Trigonal TiSnS2TeSe from first principles

This crystal was modelled from TiSnS2Se2 (P3m1; itself made from SnSe2 by substitution) by making a 1 + 1 superlattice of Se and Te (0001) planes.

How was it computed?
The geometry is from PBE+D3(BJ) (GPAW, 550 eV cutoff) under symmetry constraints. Single-point runs followed with r2SCAN+rVV10 (VASP).

Computing times, on virtual CPUs of a shared server
Method | k-points | One run
PBE+D3(BJ) (GPAW) | 12×12×3 | 2.3 min on 2 CPUs
r2SCAN+rVV10 (VASP) | 12×12×3 | not given
One run is the wall time to compute the 6-atom cell from scratch, at fixed geometry with those k-points, plus any analysis of its bands, orbitals and charges, which differs between methods.

The density of states is a broadened average over interpolated bands, and can be 20% or more from the value at the Fermi level itself. The formation energy's elemental references include the S8 molecule.

Where are the atoms?
Trigonal, P3m1 (No. 156), with a = 3.649 Å, c = 11.993 Å
S 1c (2/3, 1/3, 0.6233), 1c (2/3, 1/3, 0.1229)
Ti 1a (0, 0, 0.0245)
Te 1b (1/3, 2/3, 0.8698)
Se 1b (1/3, 2/3, 0.3614)
Sn 1a (0, 0, 0.4982)

What does the calculation predict?
Method | Formation energy (eV/atom) | Volume per atom (Å³) | Density of states within 0.4 eV of E_F (states/eV per atom)
PBE+D3(BJ) | −0.751 | 23.05 | 0.21
r2SCAN+rVV10 | n/a | n/a | 0.16

It has no band gap in PBE+D3(BJ), and the states at the Fermi level are mainly Ti d.